Relaxed structures: AgGaCl3Br

In AgGaCl3Br, every Ga atom was replaced by Al or In. Each began in the structure of AgGaCl3Br, and the atoms and the lattice relaxed within its symmetry.

AgGaCl3Br (P1), relaxed in r2SCAN (our DFT code):
6
Lattice="0.1313 0.0256 -5.8616 -5.8833 0.0078 0.0305 2.8156 5.2077 2.8124" pbc="T T T"
Cl -3.98 1.368 -4.49
Ag 2.92 5.215 -3.028
Cl -1.747 1.376 -1.369
Br 1.396 3.844 -1.303
Ga -2.968 2.596 -0.02
Cl -1.631 3.882 1.152

AgGaCl3Br (P1), relaxed in PBEsol (our DFT code):
6
Lattice="0.1008 0.0291 -5.8722 -5.8441 -0.0014 0.0007 2.8192 5.1516 2.8288" pbc="T T T"
Cl -4.002 1.321 -4.545
Ag 2.885 5.163 -3.01
Cl -1.687 1.351 -1.366
Br 1.396 3.818 -1.317
Ga -2.945 2.564 -0.04
Cl -1.636 3.855 1.161

AgGaCl3Br (P1), relaxed in LDA (CP2K):
6
Lattice="0.1194 0.0195 -5.4435 -5.5172 0.0074 0.0246 2.6425 5.1593 2.6188" pbc="T T T"
Cl -3.776 1.345 -4.037
Cl -1.622 1.35 -1.409
Br 1.191 3.822 -1.235
Ag -0.019 0.009 -0.007
Ga -2.781 2.567 -0.011
Cl -1.396 3.822 1.125

AgAlCl3Br (P1), relaxed in PBEsol (our DFT code):
6
Lattice="0.1147 0.0331 -5.8456 -5.8132 0.0025 0.015 2.794 5.1322 2.8056" pbc="T T T"
Cl -3.962 1.361 -4.523
Ag 2.878 5.133 -3.002
Cl -1.697 1.363 -1.338
Br 1.395 3.78 -1.318
Al -2.923 2.553 -0.027
Cl -1.638 3.837 1.136

AgAlCl3Br (P1), relaxed in LDA (CP2K):
6
Lattice="0.1438 0.0246 -5.4634 -5.4885 0.0091 0.0494 2.6152 5.1119 2.6121" pbc="T T T"
Cl -3.726 1.379 -4.062
Ag 2.744 5.117 -2.86
Cl -1.638 1.357 -1.375
Br 1.201 3.775 -1.237
Al -2.761 2.542 0.008
Cl -1.4 3.778 1.107

AgInCl3Br (P1), relaxed in PBEsol (our DFT code):
6
Lattice="0.1021 0.031 -5.8112 -5.8031 -0.0296 0.0027 2.8217 5.5762 2.7983" pbc="T T T"
Cl -4.091 1.381 -4.411
Ag 2.894 5.592 -2.978
Cl -1.531 1.422 -1.447
Br 1.307 4.181 -1.432
In -2.922 2.76 -0.048
Cl -1.519 4.146 1.294

AgInCl3Br (P1), relaxed in LDA (CP2K):
6
Lattice="0.0448 0.0053 -5.2929 -5.5306 -0.026 -0.0515 2.7106 5.5579 2.6011" pbc="T T T"
Cl -3.978 1.347 -3.851
Cl -1.476 1.412 -1.526
Br 1.107 4.145 -1.288
Ag -0.012 0.064 -0.011
In -2.785 2.734 -0.043
Cl -1.294 4.081 1.229

AgAlCl3Br (P1), held on the lattice of AgGaCl3Br, relaxed in r2SCAN (our DFT code):
6
Lattice="0.1313 0.0257 -5.8639 -5.8848 0.0078 0.0304 2.8164 5.2057 2.8134" pbc="T T T"
Cl -3.971 1.396 -4.519
Ag 2.921 5.204 -3.024
Cl -1.762 1.396 -1.339
Br 1.419 3.821 -1.297
Al -2.961 2.59 -0.013
Cl -1.659 3.868 1.13

AgAlCl3Br (P1), held on the lattice of AgGaCl3Br, relaxed in PBEsol (our DFT code):
6
Lattice="0.1006 0.0292 -5.8721 -5.8443 -0.0013 0.0006 2.8193 5.1513 2.8288" pbc="T T T"
Cl -4.001 1.357 -4.568
Ag 2.891 5.155 -3.009
Cl -1.704 1.367 -1.336
Br 1.42 3.796 -1.313
Al -2.938 2.558 -0.032
Cl -1.658 3.839 1.141

AgAlCl3Br (P1), held on the lattice of AgGaCl3Br, relaxed in LDA (CP2K):
6
Lattice="0.1182 0.0198 -5.4395 -5.5194 0.0077 0.0233 2.6439 5.1589 2.6173" pbc="T T T"
Cl -3.764 1.373 -4.063
Cl -1.643 1.374 -1.379
Br 1.216 3.798 -1.22
Ag -0.019 0.004 -0.006
Al -2.776 2.561 -0.004
Cl -1.424 3.804 1.1
